Relaxed structures: SrLaPt2As2

In SrLaPt2As2, every Pt atom was replaced by Cu, Pd or Ag. Each began in the structure of SrLaPt2As2, and the atoms and the lattice relaxed within its symmetry.

SrLaPt2As2 (P-3m1), relaxed in vdW-DF3-opt2 (Quantum ESPRESSO):
{"group": "P-3m1", "cell": {"a": 4.336, "c": 8.465}, "sites": [["As", "2d", "1/3", "2/3", 0.7424], ["La", "1b", 0, 0, 0.5], ["Pt", "2d", "1/3", "2/3", 0.2583], ["Sr", "1a", 0, 0, 0]]}

SrLaCu2As2 (P-3m1), relaxed in vdW-DF3-opt2 (Quantum ESPRESSO):
{"group": "P-3m1", "cell": {"a": 4.195, "c": 8.515}, "sites": [["As", "2d", "1/3", "2/3", 0.7492], ["Cu", "2d", "1/3", "2/3", 0.2687], ["La", "1b", 0, 0, 0.5], ["Sr", "1a", 0, 0, 0]]}

SrLaPd2As2 (P-3m1), relaxed in vdW-DF3-opt2 (Quantum ESPRESSO):
{"group": "P-3m1", "cell": {"a": 4.353, "c": 8.359}, "sites": [["As", "2d", "1/3", "2/3", 0.7384], ["La", "1b", 0, 0, 0.5], ["Pd", "2d", "1/3", "2/3", 0.2548], ["Sr", "1a", 0, 0, 0]]}

SrLaAg2As2 (P-3m1), relaxed in PBEsol (our DFT code):
{"group": "P-3m1", "cell": {"a": 4.444, "c": 8.283}, "sites": [["Ag", "2d", "1/3", "2/3", 0.2661], ["As", "2d", "1/3", "2/3", 0.7457], ["La", "1b", 0, 0, 0.5], ["Sr", "1a", 0, 0, 0]]}

SrLaAg2As2 (P-3m1), relaxed in vdW-DF3-opt2 (Quantum ESPRESSO):
{"group": "P-3m1", "cell": {"a": 4.504, "c": 8.258}, "sites": [["Ag", "2d", "1/3", "2/3", 0.2669], ["As", "2d", "1/3", "2/3", 0.7492], ["La", "1b", 0, 0, 0.5], ["Sr", "1a", 0, 0, 0]]}

SrLaCu2As2 (P-3m1), held on the lattice of SrLaPt2As2, relaxed in r2SCAN (our DFT code):
{"group": "P-3m1", "cell": {"a": 4.318, "c": 8.598}, "sites": [["As", "2d", "1/3", "2/3", 0.7467], ["Cu", "2d", "1/3", "2/3", 0.2706], ["La", "1b", 0, 0, 0.5], ["Sr", "1a", 0, 0, 0]]}

SrLaCu2As2 (P-3m1), held on the lattice of SrLaPt2As2, relaxed in PBEsol (our DFT code):
{"group": "P-3m1", "cell": {"a": 4.288, "c": 8.472}, "sites": [["As", "2d", "1/3", "2/3", 0.7444], ["Cu", "2d", "1/3", "2/3", 0.2711], ["La", "1b", 0, 0, 0.5], ["Sr", "1a", 0, 0, 0]]}

SrLaCu2As2 (P-3m1), held on the lattice of SrLaPt2As2, relaxed in vdW-DF3-opt2 (Quantum ESPRESSO):
{"group": "P-3m1", "cell": {"a": 4.336, "c": 8.465}, "sites": [["As", "2d", "1/3", "2/3", 0.7473], ["Cu", "2d", "1/3", "2/3", 0.2718], ["La", "1b", 0, 0, 0.5], ["Sr", "1a", 0, 0, 0]]}
